Computed properties of LuSc2InN4 (I4/mmm)

LuSc2InN4 was modelled from YSc2InN4 (I4/mmm; itself made from YSc3N4 by substitution) by replacing Y by Lu.

The geometry is from r2SCAN (VASP, 520 eV cutoff) under symmetry constraints. Single-point runs followed with the hybrid HSE06 (VASP).

Computing times, on virtual CPUs of a shared AMD EPYC server
Method | k-points | One run
r2SCAN (VASP) | 10×10×10 | 4 min on 8 CPUs
LAK (VASP) | 10×10×10 | 14 min on 2 CPUs
HSE06 (VASP) | 6×6×6 | 2.7 h on 16 CPUs
One run is the wall time to compute the 8-atom cell from scratch, at fixed geometry with those k-points, plus any analysis of its bands, orbitals and charges, which differs between methods.

For the thermal conductivity, force constants were fitted to randomly displaced supercells, with k-meshes of their own, for the phonons' Boltzmann equation with three-phonon, four-phonon and isotope scattering. The crystal is perfect, ordered and at its 0 K volume, and conduction and scattering by electrons are left out. With r2SCAN or PBEsol, half of about 90 measured crystals came within a fifth and nine in ten within a factor of 2, not counting the softest and most anharmonic, for which no value is given. Where no program gave Born charges under r2SCAN, PBEsol's were used, which in eleven tests changed a value by up to 4%. A random alloy can conduct several times less than an ordered one, and tens of times less if its masses differ widely. A learned potential lacks long-range dipole forces, and is typically 10 to 25% from DFT.

Band gap (eV): r2SCAN gives 0.97, HSE06 gives 1.67
Formation energy (eV/atom): r2SCAN gives −1.569
Volume per atom (Å³): r2SCAN gives 12.32
Mean lattice thermal conductivity at 300 K (W/(m K)): r2SCAN gives 14.8

In r2SCAN the gap is direct; the valence edge is mainly N p; the conduction edge is mainly Sc d. PBEsol in the program VASP disagrees on the band gap, giving 0.48 eV. The machine-learned potential PET-OMAD-S disagrees on the mean lattice thermal conductivity at 300 K, giving 11.0 W/(m K).

At 0 K, PBEsol in the program VASP finds no imaginary vibration at the zone centre.

{"space_group": "I4/mmm (No. 139)", "abc_angstrom": [4.624, 4.624, 9.22], "angles": [90, 90, 90], "sites": [["N", "4c", 0, 0.5, 0], ["N", "4e", 0, 0, 0.2476], ["Sc", "4d", 0, 0.5, 0.25], ["Lu", "2a", 0, 0, 0], ["In", "2b", 0, 0, 0.5]]}